WMoIr2O8 (Pmmm)

This crystal was modelled from WRuIr2O8 (Pmmm; itself made from IrO2 by substitution) by replacing Ru by Mo.

The geometry is from PBE (VASP, 520 eV cutoff) under symmetry constraints. Values from the machine-learned potential MACE-MPA-0 follow a separate relaxation.

Computing times, on virtual CPUs of a shared server
Method | k-points | One run
PBE (VASP) | 10×5×5 | 2.1 min on 4 CPUs
TPSS (VASP) | 10×5×5 | 5.4 min on 4 CPUs
MACE-MPA-0 | n/a | under 1 s on 1 CPU
One run is the wall time to compute the 12-atom cell from scratch, at fixed geometry with those k-points, plus any analysis of its bands, orbitals and charges, which differs between methods.

The density of states is a broadened average over interpolated bands, and can be 20% or more from the value at the Fermi level itself.

The crystal is orthorhombic (Pmmm). Its primitive cell in JSON:
{"lattice_angstrom": [[-3.0389, 0.0, 0.0], [0.0, -6.5983, 0.0], [0.0, 0.0, 6.7449]], "species": ["O", "O", "O", "O", "O", "O", "O", "O", "Mo", "W", "Ir", "Ir"], "fractional": [[0.0, 0.2959, 0.0], [0.5, 0.5, 0.3013], [0.0, 0.7041, 0.0], [0.5, 0.5, 0.6987], [0.0, 0.7944, 0.5], [0.5, 0.0, 0.8], [0.0, 0.2056, 0.5], [0.5, 0.0, 0.2], [0.0, 0.0, 0.0], [0.0, 0.5, 0.5], [0.5, 0.5, 0.0], [0.5, 0.0, 0.5]]}

Formation energy (eV/atom): PBE gives −1.352
Volume per atom (Å³): PBE gives 11.27, MACE-MPA-0 gives 11.66
Bulk modulus (GPa): MACE-MPA-0 gives 225
Density of states within 0.4 eV of E_F (states/eV per atom): PBE gives 0.37

It has no band gap in PBE, and the states at the Fermi level are mainly Ir d, Mo d, W d and O p.

At 0 K, MACE-MPA-0 finds no imaginary vibration in a supercell of 24 atoms.